Tetragonal Nb5AlSn2 from first principles

The starting structure is a calculated one from the Materials Cloud three-dimensional crystals database, as copied in the data set Massive Atomic Diversity.

r2SCAN: meta-GGA DFT (our DFT code), gave the structure
HSE06: hybrid DFT (our DFT code), at the r2SCAN geometry
PBEsol: plane-wave DFT (our DFT code), relaxed for itself
PET-OMat-S: machine-learned potential, relaxed for itself

Computing times, on virtual CPUs of a shared AMD EPYC server
Method | k-points | One run
r2SCAN (our DFT code) | 6×6×6 | 77 s on 2 CPUs
r2SCAN (VASP) | 6×6×6 | not given
PBEsol (our DFT code) | 6×6×6 | 68 s on 1 CPU
r2SCAN+SOC (our DFT code) | 6×6×6 | 1.7 min on 4 CPUs
HSE06 (our DFT code) | 6×6×6 | 77 s on 16 CPUs
HISS (our DFT code) | 6×6×6 | 2 min on 16 CPUs
PET-OMat-S | n/a | under 1 s on 1 CPU
One run is the wall time to compute the 16-atom cell from scratch, at fixed geometry with those k-points, plus any analysis of its bands, orbitals and charges, which differs between methods.

HSE06 tends to make a metal's bands too wide and its moments too large, so a GGA is often nearer to measurement. The density of states is a broadened average over interpolated bands, and can be 20% or more from the value at the Fermi level itself.

Property | r2SCAN | HSE06 | PBEsol | PET-OMat-S
Formation energy (eV/atom) | −0.291 | n/a | −0.274 | −0.232
Volume per atom (Å³) | 18.46 | n/a | 18.06 | 18.82
Bulk modulus (GPa) | n/a | n/a | 169 | 149
Density of states within 0.4 eV of E_F (states/eV per atom) | 0.60 | 0.49 | 0.64 | n/a

It has no band gap in r2SCAN, and the states at the Fermi level are mainly Nb d. It has none in HSE06 or HISS either.

The measured lattice constant a is 10.638 Å at 295 K (Wu et al., 2018), while r2SCAN gives 10.688 Å. The measured lattice constant c is 5.225 Å at 295 K (Wu et al., 2018), while r2SCAN gives 5.173 Å. The measured volume per atom is 18.48 Å³ (Wu et al., 2018), while r2SCAN gives 18.46 Å³.

At 0 K, PBEsol finds no imaginary vibration at the zone centre.

data_Nb5AlSn2
_symmetry_space_group_name_H-M 'I4/mcm'
_symmetry_Int_Tables_number 140
_cell_length_a 10.688
_cell_length_b 10.688
_cell_length_c 5.173
_cell_angle_alpha 90
_cell_angle_beta 90
_cell_angle_gamma 90
loop_
_atom_site_label
_atom_site_fract_x
_atom_site_fract_y
_atom_site_fract_z
Al1 0 0 0.25
Nb1 0 0.5 0.25
Nb2 0.0716 0.2177 0
Sn1 0.3317 0.1683 0